Relaxed structures: Y5SnTe4

One point defect at a time was put into Y5SnTe4: Y vacancy (next to 1 Sn and 5 Te); Te vacancy; H interstitial. The perfect cell has 30 atoms. Its lattice was held, and the atoms relaxed.

A neutral Y vacancy (next to 1 Sn and 5 Te) in Y5SnTe4 (I4/m), 30-atom cell, relaxed in r2SCAN:
29
Lattice="-9.8024 0 0 0 -9.8024 0 4.9012 4.9012 9.2482" pbc="T T T"
Y -0.011 -9.768 0
Te -3.004 -8.857 0
Te -8.846 -6.831 0
Y -2.071 -5.881 0
Sn -4.916 -4.974 0
Y -7.713 -3.943 0
Te -0.954 -2.961 0
Y -3.975 -2.051 0
Te -6.852 -0.938 0
Te -5.852 -7.867 3.037
Y 0.986 -6.957 3.048
Y -4.895 -4.915 3.045
Y -2.86 0.961 3.045
Te -1.922 -5.852 3.093
Te -7.86 -3.939 3.095
Y -0.951 -2.839 3.105
Te -3.946 -1.942 3.096
Y -6.949 -0.936 3.055
Sn -0.003 0.007 3.096
Y -5.853 2.062 6.143
Y -2.048 -5.837 6.193
Sn -4.905 -4.894 6.152
Y 2.041 -3.94 6.203
Te -0.951 -2.966 6.211
Y -3.916 -2.056 6.201
Te 2.98 -0.951 6.156
Y 0.006 -0.014 6.203
Te -2.959 0.962 6.153
Te 0.955 2.959 6.152

A neutral Y vacancy (next to 1 Sn and 5 Te) in Y5SnTe4 (I4/m), 30-atom cell, relaxed in PBEsol:
29
Lattice="-9.6567 0 0 0 -9.6567 0 4.8284 4.8284 9.1189" pbc="T T T"
Y -0.033 -9.618 0
Te -3.005 -8.72 0
Te -8.652 -6.745 0
Y -1.986 -5.808 0
Sn -4.852 -4.957 0
Y -7.621 -3.855 0
Te -0.943 -2.912 0
Y -3.921 -2.03 0
Te -6.745 -0.879 0
Te -5.77 -7.744 2.948
Y 0.969 -6.828 3.013
Te -1.898 -5.766 3.048
Y -4.821 -4.84 3.013
Te -7.739 -3.877 3.05
Te -3.883 -1.918 3.049
Y -6.823 -0.932 3.018
Y -2.839 0.953 3.009
Y -0.943 -2.822 3.08
Sn -0.005 0.006 3.05
Y -5.772 2.007 6.039
Y -1.995 -5.761 6.101
Sn -4.833 -4.822 6.069
Y 1.989 -3.875 6.109
Y -3.859 -1.999 6.106
Te 2.93 -0.938 6.071
Y 0.007 -0.012 6.106
Te -2.91 0.951 6.069
Te 0.945 2.91 6.07
Te -0.941 -2.916 6.171

A neutral Te vacancy in Y5SnTe4 (I4/m), 30-atom cell, relaxed in r2SCAN:
29
Lattice="-9.8024 0 0 0 -9.8024 0 4.9012 4.9012 9.2482" pbc="T T T"
Y -5.756 -7.754 0
Te -8.779 -6.863 0
Y -2.032 -5.966 0
Sn -4.861 -4.865 0
Y -7.742 -3.935 0
Te -0.966 -3.026 0
Y -3.931 -2 0
Te -6.869 -0.929 0
Y -0.067 -0.003 0
Y -2.866 0.982 2.971
Te -5.853 -7.867 3.075
Y 0.968 -6.961 3.085
Te -1.932 -5.843 3.08
Y -4.902 -4.902 3.083
Te -7.871 -3.952 3.141
Y -0.976 -2.838 3.086
Te -3.964 -1.926 3.074
Y -6.966 -0.966 3.097
Sn -0.018 0.006 3.074
Te -2.97 0.949 6.108
Y -2.065 -5.868 6.152
Sn -4.919 -4.895 6.174
Te -0.952 -2.965 6.173
Y -3.933 -2.06 6.163
Te 2.969 -0.942 6.168
Y 0 -0.001 6.165
Y -5.877 2.064 6.162
Te 0.937 2.975 6.174
Y 2.036 -3.919 6.278

A neutral Te vacancy in Y5SnTe4 (I4/m), 30-atom cell, relaxed in PBEsol:
29
Lattice="-9.6567 0 0 0 -9.6567 0 4.8284 4.8284 9.1189" pbc="T T T"
Y -5.69 -7.652 0
Te -8.645 -6.77 0
Y -1.974 -5.87 0
Sn -4.786 -4.788 0
Y -7.654 -3.867 0
Te -0.964 -2.974 0
Y -3.879 -1.939 0
Te -6.782 -0.911 0
Y -0.064 -0.008 0
Te -5.769 -7.745 3.031
Y 0.958 -6.834 3.043
Te -1.91 -5.763 3.033
Y -4.829 -4.831 3.04
Y -0.966 -2.82 3.046
Te -3.898 -1.905 3.03
Sn -0.012 0.005 3.032
Y -2.839 0.968 2.954
Te -7.75 -3.891 3.095
Y -6.832 -0.959 3.052
Te -2.922 0.937 6.024
Y -2.004 -5.787 6.067
Sn -4.841 -4.824 6.087
Te -0.94 -2.917 6.088
Y -3.87 -2.006 6.076
Te 2.919 -0.934 6.085
Y -0.001 -0.003 6.079
Y -5.794 2.008 6.073
Te 0.93 2.924 6.089
Y 1.99 -3.861 6.165

A neutral H interstitial in Y5SnTe4 (I4/m), 30-atom cell, relaxed in r2SCAN:
31
Lattice="-9.8024 0 0 0 -9.8024 0 4.9012 4.9012 9.2482" pbc="T T T"
Te -3.042 -8.895 0.078
Te -8.916 -6.87 0.053
Sn -4.954 -4.948 0.118
Y -7.794 -3.983 0.092
Y -3.993 -2.109 0.055
Y -0.065 -0.032 0.125
Te -5.95 -8.002 3.023
Te -1.892 -5.861 3.034
Y 0.951 -7.01 3.141
Te -7.89 -4.027 3.146
Y -1.008 -2.863 3.102
Te -4.017 -1.998 3.118
Y -7.05 -1.073 3.103
Sn -0.068 -0.032 3.174
Y -2.916 0.974 3.182
Y -4.882 -5.088 3.305
H -4.112 -6.621 4.881
Y -2.346 -5.957 6.057
Y -5.739 2.158 6.054
Y 1.927 -3.914 6.217
Te -1.05 -3.042 6.173
Y -3.988 -2.063 6.198
Te 2.939 -0.9 6.176
Te 0.879 2.938 6.221
Y -0.019 -0.058 6.258
Te -2.958 0.836 6.272
Sn -5.084 -4.75 6.381
Y -1.034 -2.876 9.223
Y 2.776 -1.019 9.233
Te 3.896 1.894 9.224
Te -1.998 3.908 9.221

A neutral H interstitial in Y5SnTe4 (I4/m), 30-atom cell, relaxed in PBEsol:
31
Lattice="-9.6567 0 0 0 -9.6567 0 4.8284 4.8284 9.1189" pbc="T T T"
Te -8.782 -6.776 0.049
Te -2.989 -8.764 0.073
Sn -4.881 -4.876 0.124
Y -7.703 -3.919 0.089
Y -3.924 -2.055 0.054
Y -0.06 -0.04 0.131
Te -5.852 -7.878 2.982
Te -1.874 -5.791 2.993
Y -0.994 -2.851 3.047
Y 0.951 -6.89 3.091
Te -7.768 -3.97 3.102
Te -3.951 -1.979 3.075
Y -6.917 -1.066 3.05
Sn -0.062 -0.038 3.141
Y -2.891 0.953 3.131
Y -4.817 -5.001 3.251
H -4.082 -6.469 4.85
Y -2.268 -5.861 5.985
Y -5.687 2.098 5.98
Y 1.881 -3.846 6.128
Te -1.039 -2.989 6.077
Y -3.924 -2.009 6.11
Te 2.895 -0.884 6.081
Te 0.858 2.895 6.132
Y -0.02 -0.06 6.185
Te -2.914 0.842 6.177
Sn -5.004 -4.684 6.293
Y -1.025 -2.859 9.091
Y 2.759 -1.016 9.098
Te 3.835 1.863 9.088
Te -1.967 3.846 9.087
